Relaxed structures: W2V2S5Se3

One point defect at a time was put into W2V2S5Se3: V vacancy (next to 6 S); F interstitial. The perfect cell has 36 atoms. Its lattice was held, and the atoms relaxed.

W2V2S5Se3 (P3m1), spin-polarized, relaxed in r2SCAN+D3(BJ):
{"group": "P3m1", "cell": {"a": 3.221, "c": 24.944}, "sites": [["S", "1b", "1/3", "2/3", 0.4443], ["S", "1b", "1/3", "2/3", 0.8155], ["S", "1b", "1/3", "2/3", 0.933], ["S", "1c", "2/3", "1/3", 0.0555], ["S", "1c", "2/3", "1/3", 0.5659], ["Se", "1b", "1/3", "2/3", 0.3148], ["Se", "1c", "2/3", "1/3", 0.185], ["Se", "1c", "2/3", "1/3", 0.6889], ["V", "1b", "1/3", "2/3", 0.623], ["V", "1c", "2/3", "1/3", 0.8743], ["W", "1b", "1/3", "2/3", 0.1168], ["W", "1c", "2/3", "1/3", 0.383]]}

A neutral V vacancy (next to 6 S) in W2V2S5Se3 (P3m1), 36-atom cell, spin-polarized, relaxed in r2SCAN+D3(BJ):
{"group": "P31m", "cell": {"a": 5.578, "c": 24.944}, "sites": [["S", "1a", 0, 0, 0.4364], ["S", "1a", 0, 0, 0.9441], ["S", "2b", "1/3", "2/3", 0.4365], ["S", "2b", "1/3", "2/3", 0.9443], ["S", "3c", 0, 0.4843, 0.184], ["S", "3c", 0, 0.6667, 0.5569], ["S", "3c", 0, 0.6733, 0.0656], ["Se", "1a", 0, 0, 0.3128], ["Se", "1a", 0, 0, 0.8147], ["Se", "2b", "1/3", "2/3", 0.3139], ["Se", "2b", "1/3", "2/3", 0.8147], ["Se", "3c", 0, 0.6667, 0.6864], ["V", "2b", "1/3", "2/3", 0.1133], ["V", "3c", 0, 0.6672, 0.3794], ["W", "1a", 0, 0, 0.6182], ["W", "2b", "1/3", "2/3", 0.6182], ["W", "3c", 0, 0.6665, 0.8829]]}

A neutral V vacancy (next to 6 S) in W2V2S5Se3 (P3m1), 36-atom cell, spin-polarized, relaxed in rVV10:
{"group": "P31m", "cell": {"a": 5.661, "c": 25.065}, "sites": [["S", "1a", 0, 0, 0.4368], ["S", "1a", 0, 0, 0.9453], ["S", "2b", "1/3", "2/3", 0.4369], ["S", "2b", "1/3", "2/3", 0.9455], ["S", "3c", 0, 0.4853, 0.1842], ["S", "3c", 0, 0.6667, 0.5558], ["S", "3c", 0, 0.6742, 0.0653], ["Se", "1a", 0, 0, 0.3121], ["Se", "1a", 0, 0, 0.8142], ["Se", "2b", "1/3", "2/3", 0.3133], ["Se", "2b", "1/3", "2/3", 0.8142], ["Se", "3c", 0, 0.6667, 0.6869], ["V", "2b", "1/3", "2/3", 0.113], ["V", "3c", 0, 0.6672, 0.3799], ["W", "1a", 0, 0, 0.6177], ["W", "2b", "1/3", "2/3", 0.6177], ["W", "3c", 0, 0.6665, 0.8835]]}

A neutral F interstitial in W2V2S5Se3 (P3m1), 36-atom cell, spin-polarized, relaxed in r2SCAN+D3(BJ):
37
Lattice="-4.8308 2.789 0 0 -5.5781 0 0 0 24.9443" pbc="T T T"
F 0 -1.909 0.581
S -3.225 -1.912 1.804
S -1.606 0.877 1.804
S 0 -1.906 2.207
V 0 -3.925 3.323
V -3.079 -3.691 3.322
V -1.752 -0.902 3.322
S 0 -1.906 4.621
S -3.224 -1.912 4.807
S -1.607 0.877 4.807
Se 0 -3.765 7.75
Se -1.605 -0.985 7.75
Se -3.226 1.804 7.75
V -3.221 -1.912 9.384
V 0 -1.912 9.395
V -1.61 0.877 9.384
S 0 -3.773 10.807
S -1.612 -0.981 10.807
S -3.219 1.808 10.807
S -3.221 -1.909 13.73
S 0 -1.909 13.73
S -1.61 0.88 13.73
W 0 -3.769 15.255
W -1.61 -0.98 15.255
W -3.22 1.809 15.255
Se -3.22 -1.909 16.955
Se 0 -1.909 16.954
Se -1.61 0.88 16.955
Se 0 -3.764 20.07
Se -1.608 -0.979 20.07
Se -3.223 1.81 20.07
W -3.22 -1.907 21.765
W 0 -1.907 21.775
W -1.61 0.882 21.765
S 0 -3.779 23.295
S -1.62 -0.972 23.295
S -3.21 1.817 23.295

A neutral F interstitial in W2V2S5Se3 (P3m1), 36-atom cell, spin-polarized, relaxed in rVV10:
37
Lattice="-4.9025 2.8304 0 0 -5.6609 0 0 0 25.0655" pbc="T T T"
F 0 -1.935 0.537
S -3.268 -1.94 1.788
S -1.634 0.89 1.788
S 0 -1.939 2.223
V 0 -4.004 3.322
V -3.114 -3.738 3.323
V -1.788 -0.908 3.323
S 0 -1.94 4.613
S -3.268 -1.94 4.817
S -1.634 0.891 4.817
Se 0 -3.82 7.765
Se -1.629 -0.998 7.765
Se -3.274 1.832 7.765
V -3.268 -1.939 9.435
V 0 -1.939 9.448
V -1.634 0.892 9.435
S 0 -3.828 10.864
S -1.636 -0.994 10.864
S -3.266 1.836 10.864
S -3.268 -1.937 13.782
S 0 -1.937 13.782
S -1.634 0.893 13.782
W 0 -3.824 15.329
W -1.634 -0.994 15.329
W -3.268 1.837 15.329
Se -3.268 -1.937 17.063
Se 0 -1.937 17.063
Se -1.634 0.893 17.063
Se 0 -3.82 20.168
Se -1.631 -0.995 20.168
Se -3.271 1.836 20.168
W -3.268 -1.936 21.896
W 0 -1.936 21.908
W -1.634 0.894 21.896
S 0 -3.838 23.447
S -1.647 -0.986 23.447
S -3.256 1.845 23.447
